Relaxed structures: MgGa2O4

Shear strain was applied to MgGa2O4 between [100] and [010]. The strain is the decrease of the right angle between them, in hundredths of a radian. Only the atoms relaxed in the strained cells.

MgGa2O4 (Pnma), +1.12% shear strain between [100] and [010], relaxed in r2SCAN (VASP):
{"group": "P2_1/c", "cell": {"a": 2.89, "b": 10.166, "c": 9.04, "beta": 90.64}, "sites": [["Ga", "4e", 0.2484, 0.6026, 0.4104], ["Ga", "4e", 0.2519, 0.1182, 0.4379], ["Mg", "4e", 0.2545, 0.151, 0.7453], ["O", "4e", 0.247, 0.569, 0.9062], ["O", "4e", 0.2494, 0.6774, 0.1986], ["O", "4e", 0.2505, 0.2203, 0.0502], ["O", "4e", 0.2538, 0.5355, 0.6218]]}

MgGa2O4 (Pnma), +1.12% shear strain between [100] and [010], relaxed in PBEsol (VASP):
{"group": "P2_1/c", "cell": {"a": 2.897, "b": 10.172, "c": 9.044, "beta": 90.64}, "sites": [["Ga", "4e", 0.2483, 0.6031, 0.411], ["Ga", "4e", 0.2522, 0.1179, 0.4371], ["Mg", "4e", 0.2536, 0.1507, 0.7458], ["O", "4e", 0.2473, 0.5689, 0.906], ["O", "4e", 0.2491, 0.6777, 0.1991], ["O", "4e", 0.2506, 0.2206, 0.05], ["O", "4e", 0.2536, 0.5355, 0.6218]]}

MgGa2O4 (Pnma), +2.25% shear strain between [100] and [010], relaxed in r2SCAN (VASP):
{"group": "P2_1/c", "cell": {"a": 2.89, "b": 10.166, "c": 9.04, "beta": 91.29}, "sites": [["Ga", "4e", 0.2469, 0.6026, 0.4106], ["Ga", "4e", 0.2538, 0.1182, 0.4377], ["Mg", "4e", 0.2592, 0.1511, 0.745], ["O", "4e", 0.244, 0.569, 0.9062], ["O", "4e", 0.249, 0.6774, 0.1988], ["O", "4e", 0.2508, 0.2203, 0.05], ["O", "4e", 0.2576, 0.5354, 0.6218]]}

MgGa2O4 (Pnma), +2.25% shear strain between [100] and [010], relaxed in PBEsol (VASP):
{"group": "P2_1/c", "cell": {"a": 2.897, "b": 10.172, "c": 9.044, "beta": 91.29}, "sites": [["Ga", "4e", 0.2464, 0.603, 0.4111], ["Ga", "4e", 0.2546, 0.1179, 0.4371], ["Mg", "4e", 0.2572, 0.1509, 0.7456], ["O", "4e", 0.2446, 0.5689, 0.906], ["O", "4e", 0.248, 0.6777, 0.1992], ["O", "4e", 0.2512, 0.2206, 0.05], ["O", "4e", 0.2573, 0.5354, 0.6218]]}

MgGa2O4 (Pnma), +3.38% shear strain between [100] and [010], relaxed in r2SCAN (VASP):
{"group": "P2_1/c", "cell": {"a": 2.89, "b": 10.166, "c": 9.041, "beta": 91.94}, "sites": [["Ga", "4e", 0.2455, 0.6025, 0.4106], ["Ga", "4e", 0.2556, 0.1182, 0.4377], ["Mg", "4e", 0.2642, 0.1514, 0.7447], ["O", "4e", 0.241, 0.569, 0.9062], ["O", "4e", 0.2486, 0.6774, 0.1988], ["O", "4e", 0.2511, 0.2203, 0.05], ["O", "4e", 0.2615, 0.5352, 0.6218]]}

MgGa2O4 (Pnma), +3.38% shear strain between [100] and [010], relaxed in PBEsol (VASP):
{"group": "P2_1/c", "cell": {"a": 2.898, "b": 10.172, "c": 9.045, "beta": 91.94}, "sites": [["Ga", "4e", 0.2445, 0.6029, 0.4111], ["Ga", "4e", 0.2574, 0.1179, 0.437], ["Mg", "4e", 0.2611, 0.1511, 0.7454], ["O", "4e", 0.2418, 0.5689, 0.906], ["O", "4e", 0.2466, 0.6778, 0.1993], ["O", "4e", 0.252, 0.2206, 0.0498], ["O", "4e", 0.2612, 0.5353, 0.6218]]}
